Relaxed structures: CaSbBr

In CaSbBr, every Br atom was replaced by Cl or I. Each began in the structure of CaSbBr, and the atoms and the lattice relaxed within its symmetry.

CaSbCl (Fmmm), held on the lattice of CaSbBr, relaxed in PBE (VASP):
{"group": "Fmmm", "cell": {"a": 6.954, "b": 8.991, "c": 11.507}, "sites": [["Ca", "8f", 0.25, 0.25, 0.25], ["Cl", "8i", 0, 0, 0.1892], ["Sb", "8h", 0, 0.1621, 0.5]]}
